HfNb2TiC4 (R3m)

HfNb2TiC4 was derived from HfNb2VC4 (R3m) by replacing V by Ti.

VASP relaxed the cell in r2SCAN, with PBE PAW potentials (C, Ti_sv, Nb_sv, Hf_pv), a 520 eV cutoff, Gaussian smearing of 0.1 eV. A copy was also relaxed with PBEsol (Quantum ESPRESSO) and the machine-learned potential PET-OMat-S.

Computing times, on virtual CPUs of a shared Intel Xeon server
Method | k-points | One run
r2SCAN (VASP) | 13×13×13 | not given
PBEsol (Quantum ESPRESSO) | 13×13×13 | 5.1 min on 8 CPUs
LAK (VASP) | 13×13×13 | not given
PET-OMat-S | n/a | under 1 s on 1 CPU
One run is the wall time to compute the 8-atom cell from scratch, at fixed geometry with those k-points, plus any analysis of its bands, orbitals and charges, which differs between methods.

The formation energy's elemental references include diamond-cubic C. The density of states is a broadened average over interpolated bands, and can be 20% or more from the value at the Fermi level itself.

The crystal is trigonal, R3m (No. 160, hexagonal axes), with a = 3.173 Å, c = 31.034 Å. Its sites are C 3a (0, 0, 0.8739), 3a (0, 0, 0.6237), 3a (0, 0, 0.3779), 3a (0, 0, 0.1243); Ti 3a (0, 0, 0.7510); Nb 3a (0, 0, 0.4990), 3a (0, 0, 0.2486); Hf 3a (0, 0, 0.0015).

Formation energy (eV/atom): r2SCAN gives −0.912, PBEsol gives −0.806, PET-OMat-S gives −0.743
Volume per atom (Å³): r2SCAN gives 11.28, PBEsol gives 11.04, PET-OMat-S gives 11.39
Bulk modulus (GPa): PET-OMat-S gives 259
Density of states at E_F (states/eV per atom): r2SCAN gives 0.28, PBEsol gives 0.30

It has no band gap in r2SCAN, and the states at the Fermi level are mainly Nb d and C p.

At 0 K, PET-OMat-S finds no imaginary vibration in a supercell of 32 atoms.